Relaxed structures: IrCuAl4

Films of IrCuAl4 with (100) faces were cut to different thicknesses. Each has the bulk's composition, and bare surfaces. The in-plane lattice was held at the bulk's, and all atoms relaxed.

The (100) surface of IrCuAl4 (I422), 12.1 Å film, relaxed in PBE (VASP):
24
Lattice="6.0747 0 0 0 5.0078 0 0 0 24.0645" pbc="T T F"
Al 1.037 1.624 6.589
Al 5.038 3.384 6.589
Cu 3.037 0 7.365
Ir 3.037 2.504 7.694
Al 5.081 1.191 8.446
Al 0.994 3.817 8.446
Al 2.056 1.229 9.607
Al 4.019 3.779 9.607
Ir 0 0 10.524
Cu 0 2.504 10.523
Al 4.035 1.234 11.496
Al 2.04 3.774 11.496
Al 0.998 1.27 12.568
Al 5.077 3.738 12.568
Cu 3.037 0 13.542
Ir 3.037 2.504 13.54
Al 5.093 1.275 14.458
Al 0.982 3.733 14.458
Al 2.044 1.313 15.618
Al 4.031 3.695 15.618
Ir 0 0 16.37
Cu 0 2.504 16.7
Al 4.074 0.88 17.476
Al 2 4.127 17.476
